Computed properties of Cd3Hg5Be2S2Te8 (Pm)

Cd3Hg5Be2S2Te8 was built from Cd4ZnSTe4 (R3m; itself made from CdTe by substitution) by replacing Zn by Be, then replacing 62.5% of the Cd by Hg in an ordered pattern.

We optimised the atoms and lattice with plane-wave r2SCAN in our DFT code, keeping the symmetry. For comparison we relaxed it with the hybrid HSE06 (our DFT code).

Computing times, on virtual CPUs of a shared AMD EPYC server
Method | k-points | One run
r2SCAN (our DFT code) | 5×3×1 | 2 min on 2 CPUs
r2SCAN (VASP) | 5×3×1 | not given
r2SCAN+SOC (our DFT code) | 5×3×1 | 2 min on 6 CPUs
MVS (VASP) | 5×3×1 | not given
r2SCAN0 (our DFT code) | 3×2×1 | 2.8 min on 4 CPUs
HSE06 (our DFT code) | 4×2×1 | 2.9 min on 2 CPUs
One run is the wall time to compute the 20-atom cell from scratch, at fixed geometry with those k-points, plus any analysis of its bands, orbitals and charges, which differs between methods. Semilocal runs correct the energies, forces and stresses of HSE06 (our DFT code) for a coarse k-mesh, and a single run's time leaves them out.

Spin-orbit coupling is left out of the properties listed below, though the crystal holds Hg and Te. The formation energy's elemental references include the S8 molecule. The HSE06 k-mesh is coarse, which can put its gap about 0.1 eV off.

Property | Method and value
Band gap (eV) | r2SCAN gives 0.10, HSE06 gives 0.52
Formation energy (eV/atom) | r2SCAN gives −0.318, HSE06 gives −0.362
Volume per atom (Å³) | r2SCAN gives 30.79, HSE06 gives 30.69
Harmonic-mean electron mass (m_e) | HSE06 gives 0.076

The r2SCAN gap is so narrow that the bands may be crossed or inverted. r2SCAN0 typically makes a semiconductor's gap 0.7 eV too wide. The hybrid r2SCAN0 in our DFT code disagrees on the band gap, giving 1.31 eV. MVS in the program VASP disagrees on the band gap, giving 1.01 eV.

At 0 K, the machine-learned potential PET-OMAD-S finds a vibration that is very soft or unstable.

The crystal is monoclinic (Pm). Its primitive cell in POSCAR format:
Cd3Hg5Be2S2Te8
1.0
-2.2142 -3.8351 0
-6.6208 3.8225 -0.0082
2.1899 -1.2644 -18.1857
S Be Cd Hg Te
2 2 3 5 8
Direct
0.5 0.0482 0.6394
0 0.544 0.6404
0 0.8048 0.4069
0.5 0.2986 0.407
0 0.9999 0.9965
0 0.5944 0.7788
0 0.2001 0.6025
0.5 0.4985 0.9943
0.5 0.0927 0.7795
0.5 0.6976 0.597
0.5 0.9039 0.2111
0 0.4038 0.2115
0 0.9467 0.8424
0.5 0.4488 0.8409
0 0.1473 0.4453
0.5 0.6471 0.4427
0 0.7582 0.2739
0.5 0.2579 0.274
0.5 0.8538 0.0579
0 0.3536 0.0582